Relaxed structures: ScRuZn5

Biaxial strain was applied to ScRuZn5 in the (001) plane. Positive strain is tensile. Indices refer to the conventional cell of the ordered crystal (P4/mmm). The atoms and the rest of the lattice relaxed, so that the only stress is the imposed one.

ScRuZn5 (P4/mmm), relaxed in MS-PBEl (VASP) (doubtful: the differences between the cells may be largely numerical noise or rounding):
{"group": "P4/mmm", "cell": {"a": 4.405, "c": 6.059}, "sites": [["Ru", "1b", 0, 0, 0.5], ["Sc", "1a", 0, 0, 0], ["Zn", "1c", 0.5, 0.5, 0], ["Zn", "4i", 0, 0.5, 0.2912]]}

ScRuZn5 (P4/mmm), relaxed in r2SCAN+D3(BJ)-ATM (our DFT code):
{"group": "P4/mmm", "cell": {"a": 4.319, "c": 6.155}, "sites": [["Ru", "1b", 0, 0, 0.5], ["Sc", "1a", 0, 0, 0], ["Zn", "1c", 0.5, 0.5, 0], ["Zn", "4i", 0, 0.5, 0.2908]]}

ScRuZn5 (P4/mmm), -2.4% biaxial strain in the (001) plane, relaxed in r2SCAN (our DFT code):
{"group": "P4/mmm", "cell": {"a": 4.235, "c": 6.385}, "sites": [["Ru", "1b", 0, 0, 0.5], ["Sc", "1a", 0, 0, 0], ["Zn", "1c", 0.5, 0.5, 0], ["Zn", "4i", 0, 0.5, 0.2915]]}

ScRuZn5 (P4/mmm), -2.4% biaxial strain in the (001) plane, relaxed in PBEsol (our DFT code):
{"group": "P4/mmm", "cell": {"a": 4.225, "c": 6.311}, "sites": [["Ru", "1b", 0, 0, 0.5], ["Sc", "1a", 0, 0, 0], ["Zn", "1c", 0.5, 0.5, 0], ["Zn", "4i", 0, 0.5, 0.2901]]}

ScRuZn5 (P4/mmm), -2.4% biaxial strain in the (001) plane, relaxed in MS-PBEl (VASP) (doubtful: the differences between the cells may be largely numerical noise or rounding):
{"group": "P4/mmm", "cell": {"a": 4.299, "c": 6.277}, "sites": [["Ru", "1b", 0, 0, 0.5], ["Sc", "1a", 0, 0, 0], ["Zn", "1c", 0.5, 0.5, 0], ["Zn", "4i", 0, 0.5, 0.2936]]}

ScRuZn5 (P4/mmm), -2.4% biaxial strain in the (001) plane, relaxed in r2SCAN+D3(BJ)-ATM (our DFT code):
{"group": "P4/mmm", "cell": {"a": 4.216, "c": 6.37}, "sites": [["Ru", "1b", 0, 0, 0.5], ["Sc", "1a", 0, 0, 0], ["Zn", "1c", 0.5, 0.5, 0], ["Zn", "4i", 0, 0.5, 0.2909]]}

ScRuZn5 (P4/mmm), -2.4% biaxial strain in the (001) plane, relaxed in HSE06 (our DFT code):
{"group": "P4/mmm", "cell": {"a": 4.288, "c": 6.423}, "sites": [["Ru", "1b", 0, 0, 0.5], ["Sc", "1a", 0, 0, 0], ["Zn", "1c", 0.5, 0.5, 0], ["Zn", "4i", 0, 0.5, 0.2946]]}

ScRuZn5 (P4/mmm), -1.2% biaxial strain in the (001) plane, relaxed in r2SCAN (our DFT code):
{"group": "P4/mmm", "cell": {"a": 4.287, "c": 6.273}, "sites": [["Ru", "1b", 0, 0, 0.5], ["Sc", "1a", 0, 0, 0], ["Zn", "1c", 0.5, 0.5, 0], ["Zn", "4i", 0, 0.5, 0.2916]]}

ScRuZn5 (P4/mmm), -1.2% biaxial strain in the (001) plane, relaxed in PBEsol (our DFT code):
{"group": "P4/mmm", "cell": {"a": 4.276, "c": 6.198}, "sites": [["Ru", "1b", 0, 0, 0.5], ["Sc", "1a", 0, 0, 0], ["Zn", "1c", 0.5, 0.5, 0], ["Zn", "4i", 0, 0.5, 0.2901]]}

ScRuZn5 (P4/mmm), -1.2% biaxial strain in the (001) plane, relaxed in MS-PBEl (VASP) (doubtful: the differences between the cells may be largely numerical noise or rounding):
{"group": "P4/mmm", "cell": {"a": 4.352, "c": 6.168}, "sites": [["Ru", "1b", 0, 0, 0.5], ["Sc", "1a", 0, 0, 0], ["Zn", "1c", 0.5, 0.5, 0], ["Zn", "4i", 0, 0.5, 0.2926]]}

ScRuZn5 (P4/mmm), -1.2% biaxial strain in the (001) plane, relaxed in r2SCAN+D3(BJ)-ATM (our DFT code):
{"group": "P4/mmm", "cell": {"a": 4.268, "c": 6.258}, "sites": [["Ru", "1b", 0, 0, 0.5], ["Sc", "1a", 0, 0, 0], ["Zn", "1c", 0.5, 0.5, 0], ["Zn", "4i", 0, 0.5, 0.291]]}

ScRuZn5 (P4/mmm), -1.2% biaxial strain in the (001) plane, relaxed in HSE06 (our DFT code):
{"group": "P4/mmm", "cell": {"a": 4.34, "c": 6.306}, "sites": [["Ru", "1b", 0, 0, 0.5], ["Sc", "1a", 0, 0, 0], ["Zn", "1c", 0.5, 0.5, 0], ["Zn", "4i", 0, 0.5, 0.2941]]}

ScRuZn5 (P4/mmm), +1.2% biaxial strain in the (001) plane, relaxed in r2SCAN (our DFT code) (doubtful):
{"group": "P4/mmm", "cell": {"a": 4.391, "c": 6.067}, "sites": [["Ru", "1b", 0, 0, 0.5], ["Sc", "1a", 0, 0, 0], ["Zn", "1c", 0.5, 0.5, 0], ["Zn", "4i", 0, 0.5, 0.2908]]}

ScRuZn5 (P4/mmm), +1.2% biaxial strain in the (001) plane, relaxed in PBEsol (our DFT code):
{"group": "P4/mmm", "cell": {"a": 4.38, "c": 5.978}, "sites": [["Ru", "1b", 0, 0, 0.5], ["Sc", "1a", 0, 0, 0], ["Zn", "1c", 0.5, 0.5, 0], ["Zn", "4i", 0, 0.5, 0.2889]]}

ScRuZn5 (P4/mmm), +1.2% biaxial strain in the (001) plane, relaxed in MS-PBEl (VASP) (doubtful: the differences between the cells may be largely numerical noise or rounding):
{"group": "P4/mmm", "cell": {"a": 4.458, "c": 5.994}, "sites": [["Ru", "1b", 0, 0, 0.5], ["Sc", "1a", 0, 0, 0], ["Zn", "1c", 0.5, 0.5, 0], ["Zn", "4i", 0, 0.5, 0.292]]}

ScRuZn5 (P4/mmm), +1.2% biaxial strain in the (001) plane, relaxed in r2SCAN+D3(BJ)-ATM (our DFT code):
{"group": "P4/mmm", "cell": {"a": 4.371, "c": 6.046}, "sites": [["Ru", "1b", 0, 0, 0.5], ["Sc", "1a", 0, 0, 0], ["Zn", "1c", 0.5, 0.5, 0], ["Zn", "4i", 0, 0.5, 0.2901]]}

ScRuZn5 (P4/mmm), +1.2% biaxial strain in the (001) plane, relaxed in HSE06 (our DFT code):
{"group": "P4/mmm", "cell": {"a": 4.446, "c": 6.109}, "sites": [["Ru", "1b", 0, 0, 0.5], ["Sc", "1a", 0, 0, 0], ["Zn", "1c", 0.5, 0.5, 0], ["Zn", "4i", 0, 0.5, 0.2925]]}

ScRuZn5 (P4/mmm), +2.4% biaxial strain in the (001) plane, relaxed in r2SCAN (our DFT code) (doubtful):
{"group": "P4/mmm", "cell": {"a": 4.443, "c": 5.961}, "sites": [["Ru", "1b", 0, 0, 0.5], ["Sc", "1a", 0, 0, 0], ["Zn", "1c", 0.5, 0.5, 0], ["Zn", "4i", 0, 0.5, 0.2897]]}

ScRuZn5 (P4/mmm), +2.4% biaxial strain in the (001) plane, relaxed in PBEsol (our DFT code):
{"group": "P4/mmm", "cell": {"a": 4.432, "c": 5.872}, "sites": [["Ru", "1b", 0, 0, 0.5], ["Sc", "1a", 0, 0, 0], ["Zn", "1c", 0.5, 0.5, 0], ["Zn", "4i", 0, 0.5, 0.2876]]}

ScRuZn5 (P4/mmm), +2.4% biaxial strain in the (001) plane, relaxed in MS-PBEl (VASP) (doubtful: the differences between the cells may be largely numerical noise or rounding):
{"group": "P4/mmm", "cell": {"a": 4.51, "c": 5.915}, "sites": [["Ru", "1b", 0, 0, 0.5], ["Sc", "1a", 0, 0, 0], ["Zn", "1c", 0.5, 0.5, 0], ["Zn", "4i", 0, 0.5, 0.2916]]}

ScRuZn5 (P4/mmm), +2.4% biaxial strain in the (001) plane, relaxed in r2SCAN+D3(BJ)-ATM (our DFT code):
{"group": "P4/mmm", "cell": {"a": 4.423, "c": 5.941}, "sites": [["Ru", "1b", 0, 0, 0.5], ["Sc", "1a", 0, 0, 0], ["Zn", "1c", 0.5, 0.5, 0], ["Zn", "4i", 0, 0.5, 0.289]]}

ScRuZn5 (P4/mmm), +2.4% biaxial strain in the (001) plane, relaxed in HSE06 (our DFT code):
{"group": "P4/mmm", "cell": {"a": 4.498, "c": 6.004}, "sites": [["Ru", "1b", 0, 0, 0.5], ["Sc", "1a", 0, 0, 0], ["Zn", "1c", 0.5, 0.5, 0], ["Zn", "4i", 0, 0.5, 0.291]]}

ScRuZn5 (P4/mmm), +2.4% biaxial strain in the (001) plane, other dimensions held, relaxed in r2SCAN (our DFT code) (doubtful):
{"group": "P4/mmm", "cell": {"a": 4.443, "c": 6.172}, "sites": [["Ru", "1b", 0, 0, 0.5], ["Sc", "1a", 0, 0, 0], ["Zn", "1c", 0.5, 0.5, 0], ["Zn", "4i", 0, 0.5, 0.2935]]}

ScRuZn5 (P4/mmm), +2.4% biaxial strain in the (001) plane, other dimensions held, relaxed in PBEsol (our DFT code):
{"group": "P4/mmm", "cell": {"a": 4.432, "c": 6.092}, "sites": [["Ru", "1b", 0, 0, 0.5], ["Sc", "1a", 0, 0, 0], ["Zn", "1c", 0.5, 0.5, 0], ["Zn", "4i", 0, 0.5, 0.2917]]}

ScRuZn5 (P4/mmm), +2.4% biaxial strain in the (001) plane, other dimensions held, relaxed in MS-PBEl (VASP) (doubtful: the differences between the cells may be largely numerical noise or rounding):
{"group": "P4/mmm", "cell": {"a": 4.51, "c": 6.059}, "sites": [["Ru", "1b", 0, 0, 0.5], ["Sc", "1a", 0, 0, 0], ["Zn", "1c", 0.5, 0.5, 0], ["Zn", "4i", 0, 0.5, 0.2922]]}

ScRuZn5 (P4/mmm), +2.4% biaxial strain in the (001) plane, other dimensions held, relaxed in r2SCAN+D3(BJ)-ATM (our DFT code):
{"group": "P4/mmm", "cell": {"a": 4.423, "c": 6.154}, "sites": [["Ru", "1b", 0, 0, 0.5], ["Sc", "1a", 0, 0, 0], ["Zn", "1c", 0.5, 0.5, 0], ["Zn", "4i", 0, 0.5, 0.2927]]}

ScRuZn5 (P4/mmm), +2.4% biaxial strain in the (001) plane, other dimensions held, relaxed in HSE06 (our DFT code):
{"group": "P4/mmm", "cell": {"a": 4.498, "c": 6.203}, "sites": [["Ru", "1b", 0, 0, 0.5], ["Sc", "1a", 0, 0, 0], ["Zn", "1c", 0.5, 0.5, 0], ["Zn", "4i", 0, 0.5, 0.2948]]}
